Relaxed structures: In3AlO6

One point defect at a time was put into In3AlO6: Al vacancy; Cu interstitial. The perfect cell has 40 atoms. Its lattice was held, and the atoms relaxed.

A neutral Cu interstitial in In3AlO6 (R3), 40-atom cell, relaxed in PBE (VASP):
{"group": "R3", "cell": {"a": 10.784, "c": 14.264}, "sites": [["Al", "3a", 0, 0, 0.1708], ["Al", "9b", 0.1655, 0.8316, 0.483], ["Cu", "3a", 0, 0, 0.0029], ["In", "3a", 0, 0, 0.3745], ["In", "3a", 0, 0, 0.6304], ["In", "3a", 0, 0, 0.8356], ["In", "9b", 0.0029, 0.5018, 0.3637], ["In", "9b", 0.1648, 0.3336, 0.193], ["In", "9b", 0.1675, 0.8323, 0.9761], ["O", "9b", 0, 0.86, 0.2502], ["O", "9b", 0.0011, 0.1894, 0.4196], ["O", "9b", 0.0139, 0.1636, 0.0913], ["O", "9b", 0.0201, 0.6683, 0.0849], ["O", "9b", 0.0308, 0.8376, 0.5738], ["O", "9b", 0.033, 0.343, 0.5761], ["O", "9b", 0.1608, 0.6869, 0.5742], ["O", "9b", 0.1732, 0.0282, 0.7435]]}
